Relaxed structures: SnGeSi10

In SnGeSi10, one Sn atom in 4 was replaced by Mg or In. All runs used one cell of 48 atoms, in which the atoms and the lattice relaxed.

SnGeSi10 (P3m1), relaxed in GAM (VASP):
{"group": "P3m1", "cell": {"a": 3.922, "c": 19.268}, "sites": [["Ge", "1b", "1/3", "2/3", 0.9094], ["Si", "1a", 0, 0, 0.0739], ["Si", "1a", 0, 0, 0.5845], ["Si", "1a", 0, 0, 0.7063], ["Si", "1b", "1/3", "2/3", 0.0356], ["Si", "1b", "1/3", "2/3", 0.4238], ["Si", "1b", "1/3", "2/3", 0.5456], ["Si", "1c", "2/3", "1/3", 0.2645], ["Si", "1c", "2/3", "1/3", 0.3851], ["Si", "1c", "2/3", "1/3", 0.7451], ["Si", "1c", "2/3", "1/3", 0.8665], ["Sn", "1a", 0, 0, 0.2097]]}

SnGeSi10 (P3m1), relaxed in HSE06 (our DFT code):
{"group": "P3m1", "cell": {"a": 3.922, "c": 19.273}, "sites": [["Ge", "1c", "2/3", "1/3", 0.0897], ["Si", "1a", 0, 0, 0.1315], ["Si", "1a", 0, 0, 0.2536], ["Si", "1a", 0, 0, 0.6162], ["Si", "1a", 0, 0, 0.7375], ["Si", "1b", "1/3", "2/3", 0.2929], ["Si", "1b", "1/3", "2/3", 0.4152], ["Si", "1b", "1/3", "2/3", 0.9258], ["Si", "1c", "2/3", "1/3", 0.4546], ["Si", "1c", "2/3", "1/3", 0.577], ["Si", "1c", "2/3", "1/3", 0.9647], ["Sn", "1b", "1/3", "2/3", 0.7914]]}

SnGeSi10 (P3m1), relaxed in LDA (CP2K):
{"group": "P3m1", "cell": {"a": 3.883, "c": 19.033}, "sites": [["Ge", "1c", "2/3", "1/3", 0.0895], ["Si", "1a", 0, 0, 0.131], ["Si", "1a", 0, 0, 0.2533], ["Si", "1a", 0, 0, 0.6166], ["Si", "1a", 0, 0, 0.7384], ["Si", "1b", "1/3", "2/3", 0.2926], ["Si", "1b", "1/3", "2/3", 0.4153], ["Si", "1b", "1/3", "2/3", 0.9255], ["Si", "1c", "2/3", "1/3", 0.4547], ["Si", "1c", "2/3", "1/3", 0.5774], ["Si", "1c", "2/3", "1/3", 0.9645], ["Sn", "1b", "1/3", "2/3", 0.7913]]}

Mg substituting for Sn in SnGeSi10 (P3m1), 1 in 4, relaxed in r2SCAN (our DFT code):
{"group": "P3m1", "cell": {"a": 7.797, "c": 19.458}, "sites": [["Ge", "1c", "2/3", "1/3", 0.0897], ["Ge", "3d", 0.1686, 0.3373, 0.0912], ["Mg", "1a", 0, 0, 0.8044], ["Si", "1a", 0, 0, 0.2925], ["Si", "1a", 0, 0, 0.4142], ["Si", "1a", 0, 0, 0.933], ["Si", "1b", "1/3", "2/3", 0.135], ["Si", "1b", "1/3", "2/3", 0.2549], ["Si", "1b", "1/3", "2/3", 0.6157], ["Si", "1b", "1/3", "2/3", 0.7366], ["Si", "1c", "2/3", "1/3", 0.453], ["Si", "1c", "2/3", "1/3", 0.5735], ["Si", "1c", "2/3", "1/3", 0.9654], ["Si", "3d", 0.0009, 0.5005, 0.9269], ["Si", "3d", 0.1666, 0.3332, 0.9677], ["Si", "3d", 0.167, 0.3339, 0.4535], ["Si", "3d", 0.167, 0.334, 0.5749], ["Si", "3d", 0.3209, 0.1605, 0.7332], ["Si", "3d", 0.333, 0.1665, 0.1316], ["Si", "3d", 0.3334, 0.1667, 0.2528], ["Si", "3d", 0.335, 0.1675, 0.6138], ["Si", "3d", 0.5002, 0.0003, 0.4138], ["Si", "3d", 0.5003, 0.0007, 0.2927], ["Sn", "3d", 0.5017, 0.0034, 0.7917]]}

Mg substituting for Sn in SnGeSi10 (P3m1), 1 in 4, relaxed in PBEsol (our DFT code):
{"group": "P3m1", "cell": {"a": 7.774, "c": 19.423}, "sites": [["Ge", "1c", "2/3", "1/3", 0.0894], ["Ge", "3d", 0.1693, 0.3386, 0.0913], ["Mg", "1a", 0, 0, 0.8084], ["Si", "1a", 0, 0, 0.2925], ["Si", "1a", 0, 0, 0.4141], ["Si", "1a", 0, 0, 0.9364], ["Si", "1b", "1/3", "2/3", 0.1362], ["Si", "1b", "1/3", "2/3", 0.2561], ["Si", "1b", "1/3", "2/3", 0.6159], ["Si", "1b", "1/3", "2/3", 0.7369], ["Si", "1c", "2/3", "1/3", 0.4537], ["Si", "1c", "2/3", "1/3", 0.5743], ["Si", "1c", "2/3", "1/3", 0.9651], ["Si", "3d", 0.0004, 0.5002, 0.9259], ["Si", "3d", 0.1671, 0.3341, 0.4532], ["Si", "3d", 0.1672, 0.3344, 0.5745], ["Si", "3d", 0.1678, 0.3356, 0.9676], ["Si", "3d", 0.3122, 0.1561, 0.7329], ["Si", "3d", 0.3328, 0.1664, 0.1314], ["Si", "3d", 0.3332, 0.1666, 0.2526], ["Si", "3d", 0.3339, 0.1669, 0.6135], ["Si", "3d", 0.5005, 0.001, 0.4139], ["Si", "3d", 0.5008, 0.0015, 0.2928], ["Sn", "3d", 0.5033, 0.0066, 0.7907]]}

Mg substituting for Sn in SnGeSi10 (P3m1), 1 in 4, relaxed in GAM (VASP):
{"group": "P3m1", "cell": {"a": 7.787, "c": 19.438}, "sites": [["Ge", "1c", "2/3", "1/3", 0.0905], ["Ge", "3d", 0.1684, 0.3369, 0.0916], ["Mg", "1a", 0, 0, 0.8048], ["Si", "1a", 0, 0, 0.2934], ["Si", "1a", 0, 0, 0.4144], ["Si", "1a", 0, 0, 0.9327], ["Si", "1b", "1/3", "2/3", 0.1365], ["Si", "1b", "1/3", "2/3", 0.256], ["Si", "1b", "1/3", "2/3", 0.6143], ["Si", "1b", "1/3", "2/3", 0.7344], ["Si", "1c", "2/3", "1/3", 0.4533], ["Si", "1c", "2/3", "1/3", 0.5737], ["Si", "1c", "2/3", "1/3", 0.9647], ["Si", "3d", 0.0008, 0.5004, 0.9266], ["Si", "3d", 0.1665, 0.3331, 0.9667], ["Si", "3d", 0.1669, 0.3337, 0.4534], ["Si", "3d", 0.1669, 0.3337, 0.5743], ["Si", "3d", 0.317, 0.1585, 0.7319], ["Si", "3d", 0.333, 0.1665, 0.1336], ["Si", "3d", 0.3334, 0.1667, 0.2542], ["Si", "3d", 0.3342, 0.1671, 0.6132], ["Si", "3d", 0.5002, 0.0004, 0.4143], ["Si", "3d", 0.5003, 0.0006, 0.2937], ["Sn", "3d", 0.5019, 0.0038, 0.7901]]}

Mg substituting for Sn in SnGeSi10 (P3m1), 1 in 4, relaxed in LDA (CP2K):
{"group": "P3m1", "cell": {"a": 7.714, "c": 19.229}, "sites": [["Ge", "1c", "2/3", "1/3", 0.0894], ["Ge", "3d", 0.169, 0.338, 0.091], ["Mg", "1a", 0, 0, 0.8055], ["Si", "1a", 0, 0, 0.2924], ["Si", "1a", 0, 0, 0.4143], ["Si", "1a", 0, 0, 0.9343], ["Si", "1b", "1/3", "2/3", 0.1351], ["Si", "1b", "1/3", "2/3", 0.2552], ["Si", "1b", "1/3", "2/3", 0.6164], ["Si", "1b", "1/3", "2/3", 0.7377], ["Si", "1c", "2/3", "1/3", 0.4532], ["Si", "1c", "2/3", "1/3", 0.5738], ["Si", "1c", "2/3", "1/3", 0.9651], ["Si", "3d", 0.0007, 0.5003, 0.926], ["Si", "3d", 0.167, 0.3341, 0.4536], ["Si", "3d", 0.1671, 0.3342, 0.5753], ["Si", "3d", 0.1672, 0.3344, 0.9674], ["Si", "3d", 0.3216, 0.1608, 0.7338], ["Si", "3d", 0.3329, 0.1664, 0.1311], ["Si", "3d", 0.3333, 0.1666, 0.2525], ["Si", "3d", 0.3349, 0.1674, 0.6141], ["Si", "3d", 0.5003, 0.0005, 0.4139], ["Si", "3d", 0.5005, 0.001, 0.2926], ["Sn", "3d", 0.5017, 0.0034, 0.7913]]}

In substituting for Sn in SnGeSi10 (P3m1), 1 in 4, relaxed in r2SCAN (our DFT code):
{"group": "P3m1", "cell": {"a": 7.823, "c": 19.368}, "sites": [["Ge", "1c", "2/3", "1/3", 0.0899], ["Ge", "3d", 0.1675, 0.335, 0.0904], ["In", "1a", 0, 0, 0.7974], ["Si", "1a", 0, 0, 0.2927], ["Si", "1a", 0, 0, 0.4146], ["Si", "1a", 0, 0, 0.9287], ["Si", "1b", "1/3", "2/3", 0.133], ["Si", "1b", "1/3", "2/3", 0.254], ["Si", "1b", "1/3", "2/3", 0.6158], ["Si", "1b", "1/3", "2/3", 0.7369], ["Si", "1c", "2/3", "1/3", 0.4537], ["Si", "1c", "2/3", "1/3", 0.5752], ["Si", "1c", "2/3", "1/3", 0.9653], ["Si", "3d", 0.0004, 0.5002, 0.9265], ["Si", "3d", 0.1665, 0.3331, 0.9663], ["Si", "3d", 0.1667, 0.3334, 0.5759], ["Si", "3d", 0.1668, 0.3336, 0.454], ["Si", "3d", 0.3272, 0.1636, 0.7355], ["Si", "3d", 0.3332, 0.1666, 0.1316], ["Si", "3d", 0.3334, 0.1667, 0.2532], ["Si", "3d", 0.3343, 0.1671, 0.6152], ["Si", "3d", 0.5001, 0.0001, 0.4144], ["Si", "3d", 0.5001, 0.0002, 0.2927], ["Sn", "3d", 0.5015, 0.0031, 0.7918]]}

In substituting for Sn in SnGeSi10 (P3m1), 1 in 4, relaxed in PBEsol (our DFT code):
{"group": "P3m1", "cell": {"a": 7.805, "c": 19.327}, "sites": [["Ge", "1c", "2/3", "1/3", 0.0898], ["Ge", "3d", 0.1676, 0.3353, 0.0904], ["In", "1a", 0, 0, 0.7983], ["Si", "1a", 0, 0, 0.2927], ["Si", "1a", 0, 0, 0.4147], ["Si", "1a", 0, 0, 0.9292], ["Si", "1b", "1/3", "2/3", 0.1333], ["Si", "1b", "1/3", "2/3", 0.2543], ["Si", "1b", "1/3", "2/3", 0.6158], ["Si", "1b", "1/3", "2/3", 0.737], ["Si", "1c", "2/3", "1/3", 0.4538], ["Si", "1c", "2/3", "1/3", 0.5753], ["Si", "1c", "2/3", "1/3", 0.9652], ["Si", "3d", 0.0003, 0.5001, 0.9263], ["Si", "3d", 0.1667, 0.3335, 0.5758], ["Si", "3d", 0.1668, 0.3336, 0.9662], ["Si", "3d", 0.1668, 0.3337, 0.4539], ["Si", "3d", 0.3252, 0.1626, 0.7354], ["Si", "3d", 0.3331, 0.1666, 0.1317], ["Si", "3d", 0.3333, 0.1667, 0.2532], ["Si", "3d", 0.334, 0.167, 0.615], ["Si", "3d", 0.5001, 0.0003, 0.4145], ["Si", "3d", 0.5002, 0.0004, 0.2927], ["Sn", "3d", 0.502, 0.004, 0.7917]]}

In substituting for Sn in SnGeSi10 (P3m1), 1 in 4, relaxed in GAM (VASP):
{"group": "P3m1", "cell": {"a": 7.818, "c": 19.361}, "sites": [["Ge", "1c", "2/3", "1/3", 0.0908], ["Ge", "3d", 0.1674, 0.3349, 0.0912], ["In", "1a", 0, 0, 0.7959], ["Si", "1a", 0, 0, 0.2937], ["Si", "1a", 0, 0, 0.415], ["Si", "1a", 0, 0, 0.9286], ["Si", "1b", "1/3", "2/3", 0.1349], ["Si", "1b", "1/3", "2/3", 0.2553], ["Si", "1b", "1/3", "2/3", 0.6146], ["Si", "1b", "1/3", "2/3", 0.735], ["Si", "1c", "2/3", "1/3", 0.4536], ["Si", "1c", "2/3", "1/3", 0.5745], ["Si", "1c", "2/3", "1/3", 0.9648], ["Si", "3d", 0.0004, 0.5002, 0.9266], ["Si", "3d", 0.1665, 0.3329, 0.9657], ["Si", "3d", 0.1666, 0.3333, 0.5753], ["Si", "3d", 0.1668, 0.3335, 0.4539], ["Si", "3d", 0.3283, 0.1641, 0.7336], ["Si", "3d", 0.3331, 0.1666, 0.1337], ["Si", "3d", 0.3334, 0.1667, 0.2546], ["Si", "3d", 0.3344, 0.1672, 0.6141], ["Si", "3d", 0.5, 0.0001, 0.4148], ["Si", "3d", 0.5001, 0.0001, 0.2937], ["Sn", "3d", 0.5014, 0.0028, 0.7906]]}

In substituting for Sn in SnGeSi10 (P3m1), 1 in 4, relaxed in HSE06 (our DFT code):
{"group": "P3m1", "cell": {"a": 7.813, "c": 19.378}, "sites": [["Ge", "1c", "2/3", "1/3", 0.0898], ["Ge", "3d", 0.1675, 0.335, 0.0904], ["In", "1a", 0, 0, 0.7975], ["Si", "1a", 0, 0, 0.2928], ["Si", "1a", 0, 0, 0.4147], ["Si", "1a", 0, 0, 0.9287], ["Si", "1b", "1/3", "2/3", 0.1331], ["Si", "1b", "1/3", "2/3", 0.2541], ["Si", "1b", "1/3", "2/3", 0.6158], ["Si", "1b", "1/3", "2/3", 0.7369], ["Si", "1c", "2/3", "1/3", 0.4537], ["Si", "1c", "2/3", "1/3", 0.5751], ["Si", "1c", "2/3", "1/3", 0.9651], ["Si", "3d", 0.0004, 0.5002, 0.9263], ["Si", "3d", 0.1666, 0.3332, 0.9661], ["Si", "3d", 0.1667, 0.3334, 0.576], ["Si", "3d", 0.1668, 0.3336, 0.4541], ["Si", "3d", 0.3273, 0.1637, 0.7354], ["Si", "3d", 0.3332, 0.1666, 0.1317], ["Si", "3d", 0.3334, 0.1667, 0.2533], ["Si", "3d", 0.3343, 0.1672, 0.6151], ["Si", "3d", 0.5, 0.0001, 0.4145], ["Si", "3d", 0.5001, 0.0002, 0.2929], ["Sn", "3d", 0.5015, 0.0031, 0.7918]]}

In substituting for Sn in SnGeSi10 (P3m1), 1 in 4, relaxed in LDA (CP2K):
{"group": "P3m1", "cell": {"a": 7.737, "c": 19.144}, "sites": [["Ge", "1c", "2/3", "1/3", 0.0896], ["Ge", "3d", 0.1677, 0.3354, 0.0902], ["In", "1a", 0, 0, 0.798], ["Si", "1a", 0, 0, 0.2926], ["Si", "1a", 0, 0, 0.4147], ["Si", "1a", 0, 0, 0.9291], ["Si", "1b", "1/3", "2/3", 0.1329], ["Si", "1b", "1/3", "2/3", 0.254], ["Si", "1b", "1/3", "2/3", 0.6163], ["Si", "1b", "1/3", "2/3", 0.7378], ["Si", "1c", "2/3", "1/3", 0.4538], ["Si", "1c", "2/3", "1/3", 0.5754], ["Si", "1c", "2/3", "1/3", 0.965], ["Si", "3d", 0.0003, 0.5002, 0.9259], ["Si", "3d", 0.1667, 0.3335, 0.5762], ["Si", "3d", 0.1668, 0.3336, 0.9661], ["Si", "3d", 0.1668, 0.3337, 0.4541], ["Si", "3d", 0.3276, 0.1638, 0.7361], ["Si", "3d", 0.3331, 0.1666, 0.1312], ["Si", "3d", 0.3333, 0.1667, 0.253], ["Si", "3d", 0.3343, 0.1672, 0.6155], ["Si", "3d", 0.5001, 0.0002, 0.4145], ["Si", "3d", 0.5002, 0.0003, 0.2926], ["Sn", "3d", 0.5015, 0.003, 0.7915]]}
